Crystal record: ScZrCu2Ga2 (P-6m2)

This crystal was modelled from YZrCu2Ga2 (P-6m2) by replacing Y by Sc.

Method
The DFT code relaxed the cell in r2SCAN, with the DFT code's soft PAW datasets, plane waves to 500 eV, Gaussian smearing of 0.1 eV. A copy was also relaxed with the hybrid HSE06.

Computing times, on virtual CPUs of a shared Intel Xeon server
Method | k-points | One run
r2SCAN | 10×10×5 | 3.4 min on 1 CPU
r2SCAN+D3(BJ)+SOC | 10×10×5 | 3.8 min on 2 CPUs
HSE06 | 8×8×4 | 2.2 min on 6 CPUs
One run is the wall time to compute the 6-atom cell from scratch, at fixed geometry with those k-points, plus any analysis of its bands, orbitals and charges, which differs between methods.

The plasma energy is the unscreened one, from the bands' slopes on the Fermi surface, which was sampled on a fine grid of its own, and not on the k-mesh. It is not the plasmon's energy, which is shifted by transitions between bands. Among metals that have been measured, Drude fits to optical data mostly come within 10% of such values for simple and noble metals. They are up to about 40% lower for transition metals and their compounds, and lower still for strongly correlated ones. The mean over directions is a root mean square. The resistivity is only the part that phonons cause in a perfect, ordered crystal, by the Boltzmann equation with harmonic phonons and no thermal expansion. In tests, half of 74 compounds measured 1.1 to 2 times r2SCAN's value, or 1.2 to 2.1 times PBEsol's, in part from their defects. A quarter measured more, carbides often several times as much, and a few about a third less than was computed. With a mean free path under about 3 nm a real metal's resistivity begins to saturate. That is left out, and may be why PBEsol puts titanium's and vanadium's about 25% high. Vanadium's is 60% high in r2SCAN, which makes its coupling too strong. The mean over directions is the inverse of the mean conductivity, and is near a polycrystal's value. HSE06 tends to make a metal's bands too wide and its moments too large, so a GGA is often nearer to measurement.

Structure
data_ScZrCu2Ga2
_symmetry_space_group_name_H-M 'P-6m2'
_symmetry_Int_Tables_number 187
_cell_length_a 4.197
_cell_length_b 4.197
_cell_length_c 6.493
_cell_angle_alpha 90
_cell_angle_beta 90
_cell_angle_gamma 120
loop_
_atom_site_label
_atom_site_fract_x
_atom_site_fract_y
_atom_site_fract_z
Cu1 0.3333 0.6667 0.2859
Ga1 0.6667 0.3333 0.232
Sc1 0 0 0
Zr1 0 0 0.5

Properties
Property | Method and value
Formation energy (eV/atom) | r2SCAN gives −0.530, HSE06 gives −0.513
Volume per atom (Å³) | r2SCAN gives 16.51, HSE06 gives 16.76
Resistivity from phonons at 300 K (mean over directions), in μΩ cm | r2SCAN gives 89.2
Drude plasma energy (mean over directions), in eV | r2SCAN gives 3.13

It has no band gap in r2SCAN. It has none in HSE06 either.

Stability
At 0 K, r2SCAN finds no imaginary vibration in a supercell of 192 atoms.